Relaxed structures: BaLi2GeS4

One point defect at a time was put into BaLi2GeS4: S vacancy; Li vacancy; Ba vacancy. The perfect cell has 32 atoms. Its lattice was held, and the atoms relaxed.

A neutral S vacancy in BaLi2GeS4 (I-42m), 32-atom cell, relaxed in r2SCAN:
31
Lattice="6.6663 6.6663 0 -6.6663 6.6663 0 0 6.6663 8.1418" pbc="T T T"
Ge 3.321 9.988 0.014
Ba -0.027 13.306 0.02
Ba 0.011 6.678 0.071
S 2.026 4.563 1.248
S -2.103 8.692 1.248
S 4.617 8.732 1.305
S 2.065 11.283 1.305
Li 0.016 3.384 2.031
Li 3.296 6.606 1.995
Li -3.282 6.682 2.031
Li -0.06 9.963 1.995
S -5.421 7.911 2.774
S 1.325 7.991 2.822
S -1.301 12.032 2.808
S -1.241 5.425 2.883
Ba -3.374 9.959 3.982
Ge 0.06 6.727 4.125
Ba 3.397 10.063 4.093
Ge -0.019 13.314 4.083
S -1.175 8.034 5.435
S 1.283 12.054 5.386
S -5.299 12.157 5.435
S -1.279 14.616 5.386
Li -0.162 10.18 5.965
Li -3.152 13.171 5.965
Li 3.389 13.31 6.177
Li -0.022 16.722 6.177
S 2.058 15.39 6.845
S -2.053 11.28 6.887
S 4.611 11.278 6.885
Ge 3.113 9.779 7.909

A neutral S vacancy in BaLi2GeS4 (I-42m), 32-atom cell, relaxed in PBE:
31
Lattice="6.6764 6.6764 0 -6.6764 6.6764 0 0 6.6764 8.2195" pbc="T T T"
Ge 3.324 10 0.013
Ba -0.046 13.306 0.017
Ba 0.014 6.69 0.081
S 2.029 4.588 1.285
S -2.088 8.705 1.285
S 4.631 8.737 1.325
S 2.06 11.307 1.325
Li 0.019 3.393 2.041
Li 3.298 6.621 2.033
Li -3.283 6.695 2.041
Li -0.055 9.974 2.033
S -5.428 7.925 2.778
S -1.315 12.038 2.833
S -1.244 5.432 2.898
S 1.341 8.017 2.855
Ba -3.389 9.963 4.009
Ba 3.415 10.091 4.119
Ge -0.019 13.333 4.121
Ge 0.063 6.739 4.17
S 1.294 12.064 5.445
S -1.289 14.647 5.445
S -1.186 8.052 5.501
S -5.3 12.167 5.501
Li -0.185 10.208 5.984
Li -3.145 13.167 5.984
Li 3.394 13.329 6.239
Li -0.024 16.746 6.239
S 4.62 11.297 6.933
S 2.053 15.405 6.899
S -2.046 11.307 6.953
Ge 3.115 9.791 8.002

A neutral Li vacancy in BaLi2GeS4 (I-42m), 32-atom cell, relaxed in r2SCAN:
{"group": "I-4", "cell": {"a": 9.428, "c": 16.284}, "sites": [["Ba", "8g", 0.2432, 0.7556, 0.1227], ["Ge", "8g", 0.245, 0.2491, 0.6257], ["Li", "2b", 0, 0, 0.5], ["Li", "2c", 0, 0.5, 0.25], ["Li", "2d", 0, 0.5, 0.75], ["Li", "4e", 0, 0, 0.2494], ["Li", "4f", 0, 0.5, 0.5002], ["S", "8g", 0.0534, 0.2472, 0.7053], ["S", "8g", 0.0572, 0.7507, 0.4535], ["S", "8g", 0.0616, 0.7417, 0.9533], ["S", "8g", 0.0633, 0.2516, 0.2055]]}

A neutral Li vacancy in BaLi2GeS4 (I-42m), 32-atom cell, relaxed in PBE:
{"group": "I-4", "cell": {"a": 9.442, "c": 16.439}, "sites": [["Ba", "8g", 0.2429, 0.7559, 0.1227], ["Ge", "8g", 0.2446, 0.2491, 0.6257], ["Li", "2b", 0, 0, 0.5], ["Li", "2c", 0, 0.5, 0.25], ["Li", "2d", 0, 0.5, 0.75], ["Li", "4e", 0, 0, 0.25], ["Li", "4f", 0, 0.5, 0.5007], ["S", "8g", 0.052, 0.2472, 0.7058], ["S", "8g", 0.0562, 0.7507, 0.4541], ["S", "8g", 0.0609, 0.7414, 0.9541], ["S", "8g", 0.0626, 0.2516, 0.206]]}

A neutral Ba vacancy in BaLi2GeS4 (I-42m), 32-atom cell, spin-polarized, relaxed in r2SCAN:
{"group": "I-4m2", "cell": {"a": 9.428, "c": 16.284}, "sites": [["Ba", "2b", 0, 0, 0.5], ["Ba", "2c", 0, 0.5, 0.25], ["Ba", "2d", 0, 0.5, 0.75], ["Ge", "4e", 0, 0, 0.2543], ["Ge", "4f", 0, 0.5, 0.5009], ["Li", "16j", 0.2394, 0.2445, 0.1185], ["S", "8i", 0, 0.1912, 0.1761], ["S", "8i", 0, 0.1933, 0.6672], ["S", "8i", 0, 0.3074, 0.9217], ["S", "8i", 0, 0.3093, 0.4209]]}

A neutral Ba vacancy in BaLi2GeS4 (I-42m), 32-atom cell, spin-polarized, relaxed in PBE:
{"group": "I-4m2", "cell": {"a": 9.442, "c": 16.439}, "sites": [["Ba", "2b", 0, 0, 0.5], ["Ba", "2c", 0, 0.5, 0.25], ["Ba", "2d", 0, 0.5, 0.75], ["Ge", "4e", 0, 0, 0.2548], ["Ge", "4f", 0, 0.5, 0.5017], ["Li", "16j", 0.2391, 0.2447, 0.1188], ["S", "8i", 0, 0.1925, 0.1764], ["S", "8i", 0, 0.1944, 0.6661], ["S", "8i", 0, 0.3064, 0.9204], ["S", "8i", 0, 0.3087, 0.4207]]}
